WTi2Si2C5 (R3m)

The starting structure is that of SiC (F-43m), with 2/5 of the Si replaced by Ti and 1/5 of the Si replaced by W in one ordered arrangement.

Structure relaxed by r2SCAN in our DFT code. Relaxed separately: PBEsol (our DFT code), the machine-learned potential PET-OMat-S and SCAN (VASP).

Computing times, on virtual CPUs of a shared AMD EPYC server
Method | k-points | One run
r2SCAN (our DFT code) | 11×11×11 | 2.2 min on 1 CPU
r2SCAN (VASP) | 11×11×11 | not given
PBEsol (our DFT code) | 11×11×11 | 97 s on 1 CPU
SCAN (VASP) | 11×11×11 | not given
MN15-L (VASP) | 11×11×11 | not given
HSE06 (our DFT code) | 10×10×10 | 79 s on 12 CPUs
HSE12s (our DFT code) | 10×10×10 | 80 s on 12 CPUs
PET-OMat-S | n/a | under 1 s on 1 CPU
One run is the wall time to compute the 10-atom cell from scratch, at fixed geometry with those k-points, plus any analysis of its bands, orbitals and charges, which differs between methods.

The formation energy's elemental references include diamond-cubic C. The density of states is a broadened average over interpolated bands, and can be 20% or more from the value at the Fermi level itself.

Formation energy (eV/atom): r2SCAN gives −0.076, PBEsol gives 0.052, PET-OMat-S gives 0.038, SCAN gives −0.030
Bulk modulus (GPa): PET-OMat-S gives 183
Density of states within 0.4 eV of E_F (states/eV per atom): r2SCAN gives 0.27, PBEsol gives 0.28, SCAN gives 0.26

At 0 K, PBEsol finds a vibration that is very soft or unstable.

Trigonal, R3m (No. 160, hexagonal axes), with a = 3.178 Å, c = 40.967 Å
C 3a (0, 0, 0.0050), 3a (0, 0, 0.3989), 3a (0, 0, 0.8020), 3a (0, 0, 0.1960), 3a (0, 0, 0.6004)
Si 3a (0, 0, 0.0512), 3a (0, 0, 0.8479)
Ti 3a (0, 0, 0.4495), 3a (0, 0, 0.6520)
W 3a (0, 0, 0.2472)